Crystal record: LiGaHf2O6 (Pmm2)

LiGaHf2O6 was built from LiInSn2O6 (Pmm2; itself made from PbTiO3 by substitution) by replacing Sn by Hf, then replacing In by Ga.

We optimised the atoms and lattice with plane-wave PBEsol in VASP, keeping the symmetry. We then ran the hybrid HSE06@PBE (GPAW) and LAK (VASP) on the result.

Computing times, on virtual CPUs of a shared server
Method | k-points | One run
PBEsol (VASP) | 8×4×6 | not given
LAK (VASP) | 8×4×6 | not given
HSE06@PBE (GPAW) | 4×2×3 | 2.7 min on 2 CPUs
One run is the wall time to compute the 10-atom cell from scratch, at fixed geometry with those k-points, plus any analysis of its bands, orbitals and charges, which differs between methods.

A machine-learned potential finds that this structure, once disturbed, distorts and gains at least 234 meV per atom.

The crystal is orthorhombic, Pmm2 (No. 25), with a = 3.410 Å, b = 7.912 Å, c = 4.904 Å. Its sites are Li 1b (0, 1/2, 0.640); O 1c (1/2, 0, 0.587), 2g (0, 0.254, 0.612), 2h (1/2, 0.161, 0.039), 1d (1/2, 1/2, 0.414); Ga 1a (0, 0, 0.853); Hf 2h (1/2, 0.242, 0.411). Li has 4 O at 1.95 to 2.03 Å; Hf has 5 O at 1.93 to 2.10 Å; Ga has 8 O at 2.15 to 2.33 Å.

Band gap (eV): PBEsol gives 1.70, HSE06@PBE gives 3.08, LAK gives 2.23
Formation energy (eV/atom): PBEsol gives −2.567
Volume per atom (Å³): PBEsol gives 13.23
Harmonic-mean electron mass (m_e): PBEsol gives 0.544

In PBEsol the gap is indirect; the valence edge is mainly O p. The machine-learned potential MACE-MPA-0 has no result, as it relaxes the crystal to another structure.